Relaxed structures: Mg2SnCdO4

In Mg2SnCdO4, every O atom was replaced by S or Se. Each began in the structure of Mg2SnCdO4, and the atoms and the lattice relaxed within its symmetry.

Mg2SnCdO4 (P4/mmm), unstable to distortion according to a learned potential, relaxed in PBEsol (GPAW):
{"group": "P4/mmm", "cell": {"a": 3.283, "c": 9.273}, "sites": [["Cd", "1a", 0, 0, 0], ["Mg", "2h", 0.5, 0.5, 0.2334], ["O", "1c", 0.5, 0.5, 0], ["O", "1d", 0.5, 0.5, 0.5], ["O", "2g", 0, 0, 0.243], ["Sn", "1b", 0, 0, 0.5]]}
